Relaxed structures: In2GaTe3

Films of In2GaTe3 with (100) faces were cut to different thicknesses. Each has the bulk's composition, and bare surfaces. Indices refer to the conventional cell of the ordered crystal (C2/m). On the cubic axes of the simpler crystal in which Ga and In aren't told apart, (100) is of the type {110}. The in-plane lattice was held at the bulk's, and all atoms relaxed.

In2GaTe3 (C2/m), relaxed in PBEsol (VASP):
{"group": "C2/m", "cell": {"a": 14.131, "b": 4.303, "c": 12.093, "beta": 115.36}, "sites": [["Ga", "4i", 0.1589, 0.5, 0.0786], ["In", "4i", 0.0107, 0, 0.757], ["In", "4i", 0.1705, 0.5, 0.5867], ["Te", "2a", 0, 0, 0], ["Te", "2c", 0, 0, 0.5], ["Te", "4i", 0.1625, 0.5, 0.3281], ["Te", "4i", 0.1767, 0.5, 0.8422]]}

The (100) surface of In2GaTe3 (C2/m), 6.4 Å film, relaxed in r2SCAN (VASP):
12
Lattice="12.232 0 0 0 4.3578 0 0 0 17.5128" pbc="T T F"
In 9.177 0 6.449
Te 0.319 0 6.572
Te 5.803 0 6.572
Ga 3.061 0 7.026
In 0.058 2.179 8.756
Te 3.061 2.179 8.756
In 6.064 2.179 8.756
Te 9.177 2.179 8.756
Ga 3.061 0 10.487
Te 0.319 0 10.94
Te 5.803 0 10.94
In 9.177 0 11.064

The (100) surface of In2GaTe3 (C2/m), 6.4 Å film, relaxed in PBEsol (VASP):
12
Lattice="12.0934 0 0 0 4.303 0 0 0 17.5128" pbc="T T F"
In 9.073 0 6.504
Te 0.249 0 6.595
Te 5.804 0 6.594
Ga 3.026 0 6.993
In 0.035 2.151 8.757
Te 3.026 2.151 8.756
In 6.018 2.151 8.756
Te 9.073 2.151 8.756
Ga 3.026 0 10.52
Te 0.249 0 10.919
Te 5.804 0 10.918
In 9.073 0 11.009

The (100) surface of In2GaTe3 (C2/m), 12.8 Å film, relaxed in r2SCAN (VASP):
24
Lattice="12.232 0 0 0 4.3578 0 0 0 23.897" pbc="T T F"
In 9.179 0 6.197
Te 5.501 0 6.301
Te 0.559 0 6.413
Ga 3.054 0 7.361
In 6.088 2.179 8.313
In 0.042 2.179 8.442
Te 9.201 2.179 8.459
Te 3.075 2.179 8.979
Te 6.12 0 10.743
Te 0.02 0 10.805
In 9.187 0 10.901
Ga 3.03 0 11.262
Ga 6.153 2.179 12.635
In 12.228 2.179 12.996
Te 9.163 2.179 13.092
Te 3.063 2.179 13.154
Te 6.108 0 14.918
Te 12.214 0 15.438
In 9.141 0 15.454
In 3.095 0 15.584
Ga 6.129 2.179 16.536
Te 8.624 2.179 17.484
Te 3.682 2.179 17.596
In 0.004 2.179 17.7

The (100) surface of In2GaTe3 (C2/m), 12.8 Å film, relaxed in PBEsol (VASP):
24
Lattice="12.0934 0 0 0 4.303 0 0 0 23.897" pbc="T T F"
In 9.033 0 6.324
Te 5.523 0 6.369
Te 0.478 0 6.47
Ga 3.019 0 7.378
In 6.025 2.151 8.383
In 0.038 2.151 8.49
Te 9.093 2.151 8.574
Te 3.037 2.151 9.033
Te 0.029 0 10.81
Te 6.024 0 10.767
In 9.08 0 10.922
Ga 3.002 0 11.24
Ga 6.077 2.151 12.657
In -0.001 2.151 12.975
Te 3.055 2.151 13.13
Te 9.05 2.151 13.087
Te 6.042 0 14.864
Te 12.079 0 15.323
In 9.041 0 15.407
In 3.054 0 15.514
Ga 6.06 2.151 16.519
Te 8.601 2.151 17.427
Te 3.556 2.151 17.528
In 0.046 2.151 17.573

The (100) surface of In2GaTe3 (C2/m), 19.2 Å film, relaxed in r2SCAN (VASP):
36
Lattice="12.232 0 0 0 4.3578 0 0 0 30.2812" pbc="T T F"
In 9.092 0 6.107
Te 0.576 0 6.297
Te 5.557 0 6.476
Ga 3.029 0 7.341
In 0.009 2.179 8.312
Te 9.119 2.179 8.38
In 6.028 2.179 8.547
Te 3.011 2.179 8.971
In 9.149 0 10.685
Te 0.004 0 10.795
Te 6.081 0 10.807
Ga 3.122 0 11.102
In 12.22 2.179 12.888
Ga 6.112 2.179 13.016
Te 9.147 2.179 12.961
Te 3.079 2.179 13.052
Te 0.006 0 15.141
Te 6.122 0 15.141
In 9.131 0 15.071
In 3.113 0 15.21
Te 9.165 2.179 17.23
Te 3.097 2.179 17.32
Ga 6.132 2.179 17.265
In 0.024 2.179 17.393
Ga 9.122 0 19.179
Te 0.008 0 19.486
Te 6.163 0 19.474
In 3.095 0 19.596
Te 9.233 2.179 21.31
In 6.216 2.179 21.734
Te 3.125 2.179 21.901
In 0.003 2.179 21.969
Ga 9.215 0 22.94
Te 6.688 0 23.805
Te 11.669 0 23.984
In 3.152 0 24.174

The (100) surface of In2GaTe3 (C2/m), 19.2 Å film, relaxed in PBEsol (VASP):
36
Lattice="12.0934 0 0 0 4.303 0 0 0 30.2812" pbc="T T F"
In 9.021 0 6.282
Te 0.453 0 6.421
Te 5.595 0 6.579
Ga 3 0 7.389
In 12.092 2.151 8.425
Te 9.034 2.151 8.548
In 5.97 2.151 8.63
Te 2.978 2.151 9.067
Te 0.023 0 10.828
In 9.053 0 10.776
Te 5.998 0 10.937
Ga 3.059 0 11.115
In 12.088 2.151 12.92
Ga 6.047 2.151 13.02
Te 9.022 2.151 13.004
Te 3.073 2.151 13.057
Te 0.006 0 15.141
Te 6.053 0 15.141
In 9.04 0 15.097
In 3.066 0 15.184
Te 9.033 2.151 17.225
Te 3.083 2.151 17.278
Ga 6.058 2.151 17.261
In 0.018 2.151 17.362
Ga 9.046 0 19.166
Te 6.108 0 19.344
In 3.052 0 19.505
Te 12.083 0 19.453
Te 9.128 2.151 21.215
Te 3.071 2.151 21.733
In 6.135 2.151 21.652
In 0.014 2.151 21.856
Ga 9.105 0 22.892
Te 6.51 0 23.702
Te 11.653 0 23.86
In 3.084 0 24
